Orthorhombic La3Ag2NiGa2Sn from first principles

La3Ag2NiGa2Sn was modelled from La3Rh2NiSn3 (P-62m) by replacing Rh by Ag, then replacing 66.7% of the Sn by Ga in an ordered pattern, then rearranging the Sn and Ga atoms into a pattern of space group Imm2.

Our DFT code relaxed the cell in r2SCAN, with our DFT code's soft PAW datasets, plane waves to 500 eV, Gaussian smearing of 0.1 eV. That geometry also served for the hybrid HSE06 (our DFT code).

Computing times, on virtual CPUs of a shared Intel Xeon server
Method | k-points | One run
r2SCAN (our DFT code) | 5×5×5 | 3.5 min on 8 CPUs
r2SCAN (VASP) | 5×5×5 | not given
r2SCAN+rVV10 (our DFT code) | 5×5×5 | 96 s on 6 CPUs
HSE06 (our DFT code) | 5×5×5 | 4.5 min on 16 CPUs
One run is the wall time to compute the 18-atom cell from scratch, at fixed geometry with those k-points, plus any analysis of its bands, orbitals and charges, which differs between methods.

The properties listed below are for a state with no moment on Ni. HSE06 tends to make a metal's bands too wide and its moments too large, so a GGA is often nearer to measurement. The density of states is a broadened average over interpolated bands, and can be 20% or more from the value at the Fermi level itself. The k-mesh alone can make changes of about 3% in the density of states, so its trend here is hardly resolved.

Property | r2SCAN | HSE06
Formation energy (eV/atom) | −0.521 | n/a
Volume per atom (Å³) | 23.31 | n/a
Density of states within 0.4 eV of E_F (states/eV per atom) | 0.62 | 0.52

It has no band gap in r2SCAN. It has none in HSE06 either.

At 0 K, the machine-learned potential MACE-MPA-0 finds no imaginary vibration at the zone centre. In r2SCAN another ordering, of space group Amm2, lies 4 meV/atom lower.

The crystal is orthorhombic (Imm2). Its primitive cell in POSCAR format:
La3Ag2NiGa2Sn
1.0
-7.5278 0 0
0 0 -8.4112
-3.7639 -6.626 -4.2056
Ni Ag Ga Sn La
2 4 4 2 6
Direct
0.9941 0.0011 0
0.9941 0.4989 0
0.3312 0.0852 0.3297
0.3145 0.5827 0.3346
0.649 0.9173 0.6654
0.6609 0.4148 0.6703
0.2178 0.75 0
0.1996 0.25 0
0.9849 0.3554 0.7892
0.774 0.1446 0.2108
0.9903 0.8665 0.7669
0.7572 0.6335 0.2331
0.5856 0.0035 0
0.5856 0.4965 0
0.9904 0.3014 0.3893
0.9904 0.8093 0.3893
0.3797 0.1986 0.6107
0.3797 0.6907 0.6107